Computed properties of Pt3Mg3Sn2 (Pmm2)

This crystal was derived from Pt3Cd3Sn2 (Pmm2; itself made from Ag3Sn by substitution) by replacing Cd by Mg.

GPAW relaxed the cell in PBE, with GPAW's PBE PAW data sets, plane waves to 550 eV, Gaussian smearing of 0.1 eV.

Computing times, on virtual CPUs of a shared server
Method | k-points | One run
PBE (GPAW) | 11×5×6 | 4.2 min on 8 CPUs
One run is the wall time to compute the 8-atom cell from scratch, at fixed geometry with those k-points, plus any analysis of its bands, orbitals and charges, which differs between methods.

The cell's proportions changed by 57% as it relaxed. The density of states is a broadened average over interpolated bands, and can be 20% or more from the value at the Fermi level itself.

The crystal is orthorhombic (Pmm2). Its primitive cell in JSON:
{"lattice_angstrom": [[3.425, 0.0, 0.0], [0.0, 9.166, 0.0], [0.0, 0.0, 4.6347]], "species": ["Mg", "Mg", "Mg", "Sn", "Sn", "Pt", "Pt", "Pt"], "fractional": [[0.5, 0.0, 0.8387], [0.5, 0.2688, 0.2264], [0.5, 0.7312, 0.2264], [0.0, 0.0, 0.3466], [0.5, 0.5, 0.7113], [0.0, 0.5, 0.2001], [0.0, 0.2438, 0.7252], [0.0, 0.7562, 0.7252]]}

Property | PBE
Formation energy (eV/atom) | −0.513
Volume per atom (Å³) | 18.19
Density of states at E_F (states/eV per atom) | 0.38

It has no band gap in PBE. Local-orbital LDA in the program SIESTA has no result, as its relaxation didn't settle in 14 steps. The machine-learned potential PET-OMAD-S has no result, as it relaxes the parent to another structure.